Relaxed structures: BaNa2S2

In BaNa2S2, one S atom in 12 was replaced by P, As or Se. All runs used one cell of 30 atoms, in which the atoms and the lattice relaxed.

P substituting for S in BaNa2S2 (P-3m1), 1 in 12, spin-polarized, relaxed in r2SCAN (VASP):
{"group": "P31m", "cell": {"a": 7.919, "c": 15.033}, "sites": [["Ba", "3c", 0, 0.3332, 0.9992], ["Ba", "3c", 0, 0.3371, 0.5029], ["Na", "1a", 0, 0, 0.1857], ["Na", "1a", 0, 0, 0.6874], ["Na", "2b", "1/3", "2/3", 0.1862], ["Na", "2b", "1/3", "2/3", 0.6905], ["Na", "3c", 0, 0.6583, 0.3088], ["Na", "3c", 0, 0.6673, 0.8129], ["P", "1a", 0, 0, 0.3788], ["S", "1a", 0, 0, 0.877], ["S", "2b", "1/3", "2/3", 0.3771], ["S", "2b", "1/3", "2/3", 0.8777], ["S", "3c", 0, 0.6652, 0.1207], ["S", "3c", 0, 0.6657, 0.6247]]}

P substituting for S in BaNa2S2 (P-3m1), 1 in 12, spin-polarized, relaxed in PBEsol (VASP):
{"group": "P31m", "cell": {"a": 7.875, "c": 14.85}, "sites": [["Ba", "3c", 0, 0.333, 0.0007], ["Ba", "3c", 0, 0.3371, 0.4973], ["Na", "1a", 0, 0, 0.3131], ["Na", "1a", 0, 0, 0.8148], ["Na", "2b", "1/3", "2/3", 0.3105], ["Na", "2b", "1/3", "2/3", 0.8148], ["Na", "3c", 0, 0.6592, 0.6902], ["Na", "3c", 0, 0.6669, 0.1863], ["P", "1a", 0, 0, 0.6183], ["S", "1a", 0, 0, 0.1209], ["S", "2b", "1/3", "2/3", 0.1202], ["S", "2b", "1/3", "2/3", 0.6206], ["S", "3c", 0, 0.6653, 0.8814], ["S", "3c", 0, 0.6656, 0.3775]]}

As substituting for S in BaNa2S2 (P-3m1), 1 in 12, spin-polarized, relaxed in r2SCAN (VASP):
{"group": "P31m", "cell": {"a": 7.934, "c": 15.068}, "sites": [["As", "1a", 0, 0, 0.3776], ["Ba", "3c", 0, 0.3333, 0.9988], ["Ba", "3c", 0, 0.3395, 0.5043], ["Na", "1a", 0, 0, 0.1827], ["Na", "1a", 0, 0, 0.6873], ["Na", "2b", "1/3", "2/3", 0.186], ["Na", "2b", "1/3", "2/3", 0.691], ["Na", "3c", 0, 0.6519, 0.3085], ["Na", "3c", 0, 0.6671, 0.8129], ["S", "1a", 0, 0, 0.8769], ["S", "2b", "1/3", "2/3", 0.3779], ["S", "2b", "1/3", "2/3", 0.8775], ["S", "3c", 0, 0.6642, 0.1201], ["S", "3c", 0, 0.666, 0.6255]]}

As substituting for S in BaNa2S2 (P-3m1), 1 in 12, spin-polarized, relaxed in PBEsol (VASP):
{"group": "P31m", "cell": {"a": 7.889, "c": 14.891}, "sites": [["As", "1a", 0, 0, 0.6195], ["Ba", "3c", 0, 0.3331, 0.0012], ["Ba", "3c", 0, 0.34, 0.4957], ["Na", "1a", 0, 0, 0.3129], ["Na", "1a", 0, 0, 0.8174], ["Na", "2b", "1/3", "2/3", 0.3094], ["Na", "2b", "1/3", "2/3", 0.8159], ["Na", "3c", 0, 0.6536, 0.6914], ["Na", "3c", 0, 0.6673, 0.1859], ["S", "1a", 0, 0, 0.1206], ["S", "2b", "1/3", "2/3", 0.1201], ["S", "2b", "1/3", "2/3", 0.6201], ["S", "3c", 0, 0.6645, 0.8824], ["S", "3c", 0, 0.666, 0.3764]]}

Se substituting for S in BaNa2S2 (P-3m1), 1 in 12, relaxed in r2SCAN (VASP):
{"group": "P31m", "cell": {"a": 7.931, "c": 14.974}, "sites": [["Ba", "3c", 0, 0.3335, 0.0005], ["Ba", "3c", 0, 0.3379, 0.4978], ["Na", "1a", 0, 0, 0.3123], ["Na", "1a", 0, 0, 0.8166], ["Na", "2b", "1/3", "2/3", 0.3099], ["Na", "2b", "1/3", "2/3", 0.8131], ["Na", "3c", 0, 0.6586, 0.6902], ["Na", "3c", 0, 0.6668, 0.1871], ["S", "1a", 0, 0, 0.1222], ["S", "2b", "1/3", "2/3", 0.122], ["S", "2b", "1/3", "2/3", 0.6221], ["S", "3c", 0, 0.6654, 0.8789], ["S", "3c", 0, 0.667, 0.3758], ["Se", "1a", 0, 0, 0.6239]]}

Se substituting for S in BaNa2S2 (P-3m1), 1 in 12, relaxed in PBEsol (VASP):
{"group": "P31m", "cell": {"a": 7.891, "c": 14.801}, "sites": [["Ba", "3c", 0, 0.662, 0.5023], ["Ba", "3c", 0, 0.6664, 0.9994], ["Na", "1a", 0, 0, 0.183], ["Na", "1a", 0, 0, 0.6874], ["Na", "2b", "1/3", "2/3", 0.1859], ["Na", "2b", "1/3", "2/3", 0.6887], ["Na", "3c", 0, 0.3329, 0.8135], ["Na", "3c", 0, 0.3415, 0.3112], ["S", "1a", 0, 0, 0.8799], ["S", "2b", "1/3", "2/3", 0.3802], ["S", "2b", "1/3", "2/3", 0.8797], ["S", "3c", 0, 0.3327, 0.622], ["S", "3c", 0, 0.3345, 0.1191], ["Se", "1a", 0, 0, 0.3783]]}
